Relaxed structures: Hf4Zr4C7N

One point defect at a time was put into Hf4Zr4C7N: C vacancy (site 3 of 7); Hf vacancy (site 3 of 4). The perfect cell has 48 atoms. Its lattice was held, and the atoms relaxed.

Hf4Zr4C7N (Cm), relaxed in r2SCAN:
{"group": "Cm", "cell": {"a": 5.714, "b": 3.299, "c": 21.608, "beta": 95.06}, "sites": [["C", "2a", 0.0627, 0.5, 0.6878], ["C", "2a", 0.0638, 0, 0.1914], ["C", "2a", 0.1867, 0, 0.5599], ["C", "2a", 0.1877, 0.5, 0.0632], ["C", "2a", 0.3117, 0.5, 0.4349], ["C", "2a", 0.3118, 0, 0.9356], ["C", "2a", 0.4373, 0.5, 0.8117], ["Hf", "2a", 0.0003, 0.5, 0.5005], ["Hf", "2a", 0.1245, 0.5, 0.8738], ["Hf", "2a", 0.1259, 0, 0.3773], ["Hf", "2a", 0.2501, 0, 0.7501], ["N", "2a", 0.4383, 0, 0.3151], ["Zr", "2a", 0.25, 0.5, 0.2501], ["Zr", "2a", 0.3747, 0, 0.1247], ["Zr", "2a", 0.3752, 0.5, 0.6251], ["Zr", "2a", 0.4994, 0.5, 0.9988]]}

Hf4Zr4C7N (Cm), relaxed in PBEsol:
{"group": "Cm", "cell": {"a": 5.67, "b": 3.274, "c": 21.427, "beta": 95.06}, "sites": [["C", "2a", 0.0627, 0.5, 0.6879], ["C", "2a", 0.0636, 0, 0.1909], ["C", "2a", 0.1868, 0, 0.5603], ["C", "2a", 0.1876, 0.5, 0.063], ["C", "2a", 0.3118, 0.5, 0.4353], ["C", "2a", 0.3119, 0, 0.9357], ["C", "2a", 0.4373, 0.5, 0.8118], ["Hf", "2a", 0.0002, 0.5, 0.5002], ["Hf", "2a", 0.1246, 0.5, 0.8739], ["Hf", "2a", 0.1257, 0, 0.377], ["Hf", "2a", 0.2501, 0, 0.75], ["N", "2a", 0.4382, 0, 0.3148], ["Zr", "2a", 0.25, 0.5, 0.2503], ["Zr", "2a", 0.3748, 0, 0.1249], ["Zr", "2a", 0.3751, 0.5, 0.6249], ["Zr", "2a", 0.4996, 0.5, 0.999]]}

A neutral C vacancy (site 3 of 7) in Hf4Zr4C7N (Cm), 48-atom cell, relaxed in r2SCAN:
47
Lattice="0 5.7143 0 -4.9487 2.8571 0 -1.6496 0.9524 21.5238" pbc="T T T"
C -1.65 0.952 1.361
C -3.3 3.81 1.361
C -4.949 6.667 1.361
Zr -3.299 1.906 2.688
Zr -4.948 4.761 2.688
Zr -1.651 4.761 2.688
C -4.945 2.859 4.115
C -1.654 2.86 4.114
C -3.299 5.71 4.115
Zr -1.65 0.953 5.375
Zr -3.299 3.81 5.415
Zr -4.949 6.667 5.375
N -4.958 4.767 6.807
N -1.64 4.767 6.807
N -3.299 7.608 6.807
Hf -1.556 2.803 8.058
Hf -3.3 5.822 8.058
Hf -5.042 8.518 8.058
C -4.948 6.667 9.378
C -1.65 6.666 9.378
Hf -5.029 4.808 10.797
Hf -1.569 4.808 10.797
Hf -3.299 7.526 10.797
C -1.645 2.855 12.027
C -3.299 5.719 12.027
C -4.953 8.569 12.027
Zr -3.299 3.809 13.441
Zr -1.649 0.952 13.49
Zr -4.948 6.666 13.49
C -4.951 4.763 14.797
C -1.647 4.763 14.797
C -3.299 7.616 14.797
Hf -4.946 2.858 16.151
Hf -1.651 2.858 16.151
Hf -3.299 5.712 16.151
C -1.649 0.953 17.472
C -3.3 3.81 17.468
C -4.949 6.666 17.472
Hf -4.949 4.762 18.807
Hf -1.649 4.762 18.808
Hf -3.299 7.618 18.808
C -4.948 2.858 20.14
C -1.65 2.857 20.14
C -3.299 5.714 20.14
Zr -1.65 0.952 21.496
Zr -3.299 3.809 21.495
Zr -4.949 6.667 21.496

A neutral C vacancy (site 3 of 7) in Hf4Zr4C7N (Cm), 48-atom cell, relaxed in PBEsol:
47
Lattice="0 5.6701 0 -4.9105 2.8351 0 -1.6368 0.945 21.3438" pbc="T T T"
C -1.637 0.945 1.346
C -3.274 3.78 1.346
C -4.91 6.616 1.346
Zr -3.273 1.891 2.674
Zr -4.91 4.725 2.674
Zr -1.638 4.724 2.674
C -4.907 2.837 4.07
C -1.641 2.837 4.069
C -3.274 5.666 4.07
Zr -1.637 0.945 5.337
Zr -4.911 6.615 5.337
Zr -3.273 3.78 5.378
N -4.919 4.73 6.742
N -1.628 4.73 6.742
N -3.274 7.55 6.742
Hf -1.549 2.784 7.985
Hf -3.274 5.772 7.985
Hf -4.998 8.455 7.985
C -1.637 0.945 9.305
C -4.91 6.615 9.305
Hf -4.985 4.768 10.7
Hf -1.563 4.768 10.7
Hf -3.274 7.475 10.7
C -1.631 2.832 11.934
C -3.273 5.676 11.934
C -4.916 8.502 11.934
Zr -3.274 3.78 13.326
Zr -1.637 0.945 13.371
Zr -4.91 6.615 13.371
C -4.913 4.726 14.676
C -1.635 4.726 14.676
C -3.273 7.558 14.676
Hf -4.909 2.836 16.014
Hf -1.639 2.836 16.014
Hf -3.273 5.668 16.014
C -1.637 0.945 17.328
C -3.274 3.78 17.325
C -4.91 6.615 17.328
Hf -3.274 1.89 18.653
Hf -4.911 4.725 18.653
Hf -1.636 4.725 18.653
C -4.91 2.836 19.974
C -1.637 2.835 19.974
C -3.274 5.67 19.974
Zr -1.637 0.945 21.323
Zr -3.273 3.78 21.322
Zr -4.91 6.616 21.323

A neutral Hf vacancy (site 3 of 4) in Hf4Zr4C7N (Cm), 48-atom cell, relaxed in r2SCAN:
47
Lattice="0 5.7143 0 -4.9487 2.8571 0 -1.6496 0.9524 21.5238" pbc="T T T"
C -1.649 0.953 1.35
C -3.3 3.81 1.351
C -4.949 6.666 1.35
Zr -3.299 1.905 2.688
Zr -4.949 4.762 2.676
Zr -1.649 4.762 2.688
C -1.651 2.858 4.117
C -3.298 5.715 4.118
C -4.949 8.57 4.118
Zr -1.649 0.954 5.386
Zr -3.3 3.81 5.386
Zr -4.949 6.665 5.386
N -4.947 4.761 6.782
N -1.65 4.763 6.783
N -3.301 7.618 6.783
Hf -4.949 2.857 8.132
Hf -1.65 2.857 8.143
Hf -3.299 5.714 8.132
C -1.65 0.953 9.362
C -3.299 3.809 9.363
C -4.949 6.666 9.362
Hf -4.937 4.755 10.798
Hf -1.65 4.776 10.798
Hf -3.311 7.612 10.798
C -4.949 2.857 12.03
C -3.299 5.714 12.03
C -1.649 2.857 12.068
Zr -1.65 0.985 13.507
Zr -3.271 3.793 13.507
Zr -4.978 6.65 13.507
C -4.843 4.701 14.739
C -1.65 4.884 14.739
C -3.405 7.558 14.739
Hf -4.949 2.857 16.14
Hf -3.299 5.714 16.14
C -3.405 3.87 17.521
C -1.649 6.545 17.52
C -4.843 6.727 17.52
Hf -3.271 1.92 18.765
Hf -1.649 4.73 18.765
Hf -4.976 4.778 18.766
C -1.65 2.857 20.087
C -4.949 2.857 20.152
C -3.299 5.714 20.152
Zr -3.314 3.818 21.49
Zr -1.649 6.649 21.49
Zr -4.933 6.675 21.49

A neutral Hf vacancy (site 3 of 4) in Hf4Zr4C7N (Cm), 48-atom cell, relaxed in PBEsol:
47
Lattice="0 5.6701 0 -4.9105 2.8351 0 -1.6368 0.945 21.3438" pbc="T T T"
C -1.637 0.945 1.333
C -3.274 3.78 1.333
C -4.91 6.615 1.333
Zr -3.274 1.89 2.675
Zr -4.911 4.725 2.666
Zr -1.637 4.725 2.675
C -1.637 2.835 4.072
C -3.273 5.671 4.072
C -4.911 8.505 4.072
Zr -1.636 0.946 5.348
Zr -3.274 3.78 5.348
Zr -4.911 6.614 5.348
N -4.91 4.725 6.724
N -1.637 4.726 6.724
N -3.274 7.56 6.724
Hf -4.911 2.835 8.047
Hf -3.274 5.67 8.047
Hf -1.637 2.835 8.058
C -1.637 0.946 9.299
C -3.273 3.78 9.299
C -4.911 6.615 9.299
Hf -4.899 4.719 10.686
Hf -1.637 4.738 10.687
Hf -3.285 7.554 10.687
C -4.91 2.835 11.952
C -1.637 2.835 11.988
C -3.274 5.67 11.952
Zr -1.637 0.972 13.372
Zr -3.251 3.767 13.371
Zr -4.934 6.602 13.372
C -4.818 4.672 14.633
C -1.637 4.831 14.633
C -3.366 7.507 14.633
Hf -4.91 2.835 16.002
Hf -3.274 5.67 16.002
C -3.363 3.832 17.367
C -1.637 6.512 17.367
C -4.822 6.666 17.367
Hf -3.25 1.904 18.619
Hf -4.934 4.739 18.62
Hf -1.637 4.698 18.619
C -1.637 2.835 19.922
C -4.91 2.835 19.975
C -3.274 5.67 19.975
Zr -3.287 3.788 21.321
Zr -4.897 6.623 21.321
Zr -1.637 6.599 21.321
